Orthorhombic HfZr2TiN4 from first principles

This crystal was modelled from HfZr2NbN4 (Pmmm; itself made from HfN by substitution) by replacing Nb by Ti.

Structure relaxed by r2SCAN in the program VASP. Relaxed separately: PBEsol (VASP) and the machine-learned potential SevenNet-l3i5.

Computing times, on virtual CPUs of a shared Intel Xeon server
Method | k-points | One run
r2SCAN (VASP) | 13×9×7 | not given
PBEsol (VASP) | 13×9×7 | not given
HSE06 (VASP) | 10×8×6 | not given
SevenNet-l3i5 | n/a | under 1 s on 1 CPU
PBEsol+DMFT (w2dynamics) | 12×8×6 | 5.6 min on 8 CPUs
One run is the wall time to compute the 8-atom cell from scratch, at fixed geometry with those k-points, plus any analysis of its bands, orbitals and charges, which differs between methods. HSE06 (VASP) takes its exact exchange from every second k-point along each axis. DMFT's k-points and times are for primitive cells, which can have fewer atoms, and one run covers its bands and all the iterations of its loop.

The thermal expansion is from quasi-harmonic theory to first order, for the perfect crystal. Against 85 measured crystals, PBEsol's mean coefficient was typically 8% off in insulators and 12% in metals, mostly too low, and one time in ten a quarter off or more. The phonons were computed in supercells, with k-meshes of their own and a smearing of 0.3 eV. The heat capacity is that of harmonic phonons and any free electrons at the static lattice, with the work of expansion. Against 97 measured crystals, PBEsol's heat capacity was typically 1.5% off, and one time in ten 5% or more.

The crystal is orthorhombic (Pmmm). Its primitive cell in fractional coordinates:
a, b, c = 3.187, 4.498, 6.36 Å; α, β, γ = 90°, 90°, 90°
N 0 0.5 0.5
N 0.5 0 0.7505
N 0 0.5 0
N 0.5 0 0.2495
Zr 0.5 0.5 0.258
Zr 0.5 0.5 0.742
Ti 0 0 0.5
Hf 0 0 0

At 0 K, PBEsol finds no imaginary vibration at the zone centre.

Property | Method and value
Formation energy (eV/atom) | r2SCAN gives −1.950, PBEsol gives −1.928, SevenNet-l3i5 gives −1.710
Volume per atom (Å³) | r2SCAN gives 11.39, PBEsol gives 11.16, SevenNet-l3i5 gives 11.57
Mean linear thermal expansion coefficient at 300 K (10⁻⁶/K) | PBEsol gives 6.44
Heat capacity at constant pressure at 300 K (J/(K·mol of atoms)) | PBEsol gives 19.9

It has no band gap in r2SCAN, and the states at the Fermi level are mainly Ti d and Zr d. It has none in HSE06 either. GAM in the program VASP disagrees on the formation energy, giving −1.006 eV/atom. Dynamical mean-field theory (PBEsol+DMFT in w2dynamics; U = 4.6 eV and J = 0.57 eV on Ti d; a static U of 6 eV on N p) describes the paramagnet at 600 K. Such results depend on U and J, and some true Mott insulators stay metals. The paramagnet is a Fermi liquid. It has a mass enhancement of 1.1 and no large unscreened d moment.